Relaxed structures: Zn3P2O8

A uniaxial stress strained Zn3P2O8 along [010]. Positive strain is tensile. The atoms and the rest of the lattice relaxed, so that the only stress is the imposed one.

Zn3P2O8 (C2/c), relaxed in PBE (VASP):
{"group": "C2/c", "cell": {"a": 8.347, "b": 5.663, "c": 15.619, "beta": 104.35}, "sites": [["O", "8f", 0.0013, 0.0227, 0.6476], ["O", "8f", 0.13, 0.3096, 0.0804], ["O", "8f", 0.2, 0.4275, 0.7851], ["O", "8f", 0.2144, 0.109, 0.5609], ["P", "8f", 0.1671, 0.0708, 0.1278], ["Zn", "4e", 0, 0.2427, 0.75], ["Zn", "8f", 0.218, 0.0532, 0.4328]]}

Zn3P2O8 (C2/c), +0.8% uniaxial strain along [010], relaxed in PBE (VASP):
{"group": "C2/c", "cell": {"a": 8.323, "b": 5.708, "c": 15.557, "beta": 104.33}, "sites": [["O", "8f", 0.0008, 0.021, 0.6475], ["O", "8f", 0.1306, 0.3067, 0.0792], ["O", "8f", 0.2001, 0.4247, 0.7847], ["O", "8f", 0.2155, 0.1097, 0.5614], ["P", "8f", 0.1673, 0.071, 0.1276], ["Zn", "4e", 0, 0.2401, 0.75], ["Zn", "8f", 0.2198, 0.0536, 0.4329]]}

Zn3P2O8 (C2/c), +1.6% uniaxial strain along [010], relaxed in PBE (VASP):
{"group": "C2/c", "cell": {"a": 8.299, "b": 5.754, "c": 15.49, "beta": 104.29}, "sites": [["O", "8f", 0.0003, 0.0192, 0.6474], ["O", "8f", 0.1311, 0.3041, 0.078], ["O", "8f", 0.2003, 0.422, 0.7842], ["O", "8f", 0.2165, 0.1103, 0.562], ["P", "8f", 0.1675, 0.0713, 0.1275], ["Zn", "4e", 0, 0.2376, 0.75], ["Zn", "8f", 0.2217, 0.054, 0.433]]}

Zn3P2O8 (C2/c), +2.4% uniaxial strain along [010], relaxed in PBE (VASP):
{"group": "C2/c", "cell": {"a": 8.276, "b": 5.799, "c": 15.424, "beta": 104.26}, "sites": [["O", "8f", 0.0003, 0.0169, 0.8526], ["O", "8f", 0.1318, 0.3018, 0.0768], ["O", "8f", 0.2003, 0.4194, 0.7838], ["O", "8f", 0.2168, 0.1109, 0.5624], ["P", "8f", 0.1677, 0.0718, 0.1274], ["Zn", "4e", 0, 0.2348, 0.75], ["Zn", "8f", 0.2234, 0.0546, 0.433]]}

Zn3P2O8 (C2/c), +2.4% uniaxial strain along [010], other dimensions held, relaxed in PBE (VASP):
{"group": "C2/c", "cell": {"a": 8.347, "b": 5.799, "c": 15.619, "beta": 104.35}, "sites": [["O", "8f", 0.0039, 0.0135, 0.6476], ["O", "8f", 0.1367, 0.3025, 0.0768], ["O", "8f", 0.1964, 0.4194, 0.786], ["O", "8f", 0.2164, 0.1121, 0.5621], ["P", "8f", 0.1708, 0.0723, 0.1268], ["Zn", "4e", 0, 0.2295, 0.75], ["Zn", "8f", 0.2179, 0.0541, 0.4335]]}
